Cubic Ni3PdZn4As4 from first principles

Ni3PdZn4As4 was built from NiZnAs (F-43m) by replacing 25% of the Ni by Pd in an ordered pattern.

Method
Our DFT code relaxed the cell in r2SCAN, with our DFT code's soft PAW datasets, plane waves to 500 eV, Gaussian smearing of 0.1 eV. A copy was also relaxed with the hybrid HSE06 (our DFT code), PBEsol (our DFT code) and the machine-learned potential MACE-MPA-0.

Computing times, on virtual CPUs of a shared AMD EPYC server
Method | k-points | One run
r2SCAN (our DFT code) | 6×6×6 | 80 s on 1 CPU
PBEsol (our DFT code) | 6×6×6 | 48 s on 1 CPU
LAK (VASP) | 6×6×6 | not given
HSEsol (our DFT code) | 6×6×6 | 1.9 min on 8 CPUs
HSE06 (our DFT code) | 6×6×6 | 93 s on 8 CPUs
MACE-MPA-0 | n/a | under 1 s on 1 CPU
PBEsol+DMFT (w2dynamics) | 8×8×8 | not given
One run is the wall time to compute the 12-atom cell from scratch, at fixed geometry with those k-points, plus any analysis of its bands, orbitals and charges, which differs between methods. DMFT's k-points and times are for primitive cells, which can have fewer atoms, and one run covers its bands and all the iterations of its loop.

The properties listed below are for a state with no moment on Ni. HSE06 tends to make a metal's bands too wide and its moments too large, so a GGA is often nearer to measurement. The density of states is a broadened average over interpolated bands, and can be 20% or more from the value at the Fermi level itself.

Structure
The crystal is cubic, P-43m (No. 215), with a = 5.701 Å. Its sites are Pd 1a (0, 0, 0); Ni 3c (0, 1/2, 1/2); Zn 4e (0.258, 0.258, 0.258); As 4e (0.261, 0.261, 0.739).

Properties
Formation energy (eV/atom): r2SCAN gives −0.273, HSE06 gives −0.321, PBEsol gives −0.262, MACE-MPA-0 gives −0.247
Volume per atom (Å³): r2SCAN gives 15.44, HSE06 gives 15.49, PBEsol gives 15.24, MACE-MPA-0 gives 16.10
Bulk modulus (GPa): HSE06 gives 115, PBEsol gives 125, MACE-MPA-0 gives 107
Density of states within 0.4 eV of E_F (states/eV per atom): r2SCAN gives 0.35, HSE06 gives 0.29, PBEsol gives 0.35
Shear modulus (GPa): PBEsol gives 31, MACE-MPA-0 gives 25
Debye temperature from elasticity (K): PBEsol gives 271, MACE-MPA-0 gives 247

It has no band gap in r2SCAN, and the states at the Fermi level are mainly As p and Ni d. It has none in HSEsol or HSE06 either. Dynamical mean-field theory (PBEsol+DMFT in w2dynamics; U = 8.5 eV and J = 0.93 eV on Ni d; a static U of 2 eV on As p) describes the paramagnet at 600 K. Such results depend on U and J, and some true Mott insulators stay metals. The paramagnet is a Fermi liquid. It has a mass enhancement of 1.1 and no large unscreened d moment.

Stability
At 0 K, r2SCAN finds no imaginary vibration at the zone centre.